KBiSSe (Cm)

KBiSSe was built from KBiSSe (R3m) by rearranging the S and Se atoms into a pattern of space group Cm.

We optimised the atoms and lattice with plane-wave HSE06 in VASP, keeping the symmetry. For comparison we relaxed it with r2SCAN (VASP) and the machine-learned potential PET-OMAD-S+D3(BJ).

Computing times, on virtual CPUs of a shared Intel Xeon server
Method | k-points | One run
HSE06 (VASP) | 2×2×2 | 5.5 min on 16 CPUs
r2SCAN (VASP) | 4×4×4 | 3.9 min on 8 CPUs
r2SCAN-L (VASP) | 4×4×4 | 4.1 min on 8 CPUs
r2SCANh (VASP) | 2×2×2 | 4.2 min on 16 CPUs
PET-OMAD-S+D3(BJ) | n/a | under 1 s on 1 CPU
One run is the wall time to compute the 16-atom cell from scratch, at fixed geometry with those k-points, plus any analysis of its bands, orbitals and charges, which differs between methods. Semilocal runs correct the energies, forces and stresses of HSE06 (VASP) for a coarse k-mesh, and a single run's time leaves them out.

Spin-orbit coupling is left out of the properties listed below, though the crystal holds Bi. The formation energy's elemental references include the S8 molecule. The HSE06 k-mesh is coarse, which can put its gap about 0.05 eV off.

The crystal is monoclinic, Cm (No. 8), with a = 14.595 Å, b = 8.399 Å, c = 9.006 Å, β = 122.7°. Its sites are S 4b (0.4837, 0.250, 0.707), 2a (0.2436, 0, 0.708), 2a (0.7710, 0, 0.299); Se 2a (0.7396, 0, 0.721), 2a (0.2616, 0, 0.285), 4b (0.0110, 0.251, 0.287); K 4b (0.2459, 0.248, 0.996), 2a (0.9996, 0, 0.992), 2a (0.5024, 0, 0.994); Bi 2a (0.9903, 0, 0.496), 2a (0.4999, 0, 0.502), 4b (0.2554, 0.245, 0.511).

Property | HSE06 | r2SCAN | PET-OMAD-S+D3(BJ)
Band gap (eV) | 1.93 | 1.61 | n/a
Formation energy (eV/atom) | −0.825 | −0.919 | −0.880
Volume per atom (Å³) | 29.03 | 28.96 | 26.82
Bulk modulus (GPa) | n/a | n/a | 42
Harmonic-mean electron mass (m_e) | n/a | 0.235 | n/a

In HSE06 the gap is indirect; the conduction edge is mainly Bi p.

At 0 K, PET-OMAD-S+D3(BJ) finds no imaginary vibration at the zone centre. In HSE06 another ordering, of space group R3m, lies 4 meV/atom lower.